Relaxed structures: BaAl2HfO6

In BaAl2HfO6, every Hf atom was replaced by Ti, Zr or Nb. Each began in the structure of BaAl2HfO6, and the atoms and the lattice relaxed within its symmetry.

BaAl2TiO6 (I-42m), unstable to distortion according to a learned potential, relaxed in r2SCAN (VASP):
{"group": "I-42m", "cell": {"a": 5.358, "c": 7.35}, "sites": [["Al", "4d", 0, 0.5, 0.25], ["Ba", "2a", 0, 0, 0], ["O", "4c", 0, 0.5, 0], ["O", "8i", 0.1745, 0.1745, 0.7007], ["Ti", "2b", 0, 0, 0.5]]}

BaAl2NbO6 (I-42m), unstable to distortion according to a learned potential, relaxed in PBEsol (Quantum ESPRESSO):
{"group": "I-42m", "cell": {"a": 5.273, "c": 7.624}, "sites": [["Al", "4d", 0, 0.5, 0.25], ["Ba", "2a", 0, 0, 0], ["Nb", "2b", 0, 0, 0.5], ["O", "4c", 0, 0.5, 0], ["O", "8i", 0.1785, 0.1785, 0.7084]]}
